Relaxed structures: ScCd3Ag4

In ScCd3Ag4, every Cd atom was replaced by Mg, Zn or Lu. Each began in the structure of ScCd3Ag4, and the atoms and the lattice relaxed within its symmetry.

Lu3ScAg4 (Im-3m), held on the lattice of ScCd3Ag4, relaxed in PBE (GPAW):
{"group": "Im-3m", "cell": {"a": 6.8}, "sites": [["Ag", "8c", 0.25, 0.25, 0.25], ["Lu", "6b", 0, 0, 0.5], ["Sc", "2a", 0, 0, 0]]}
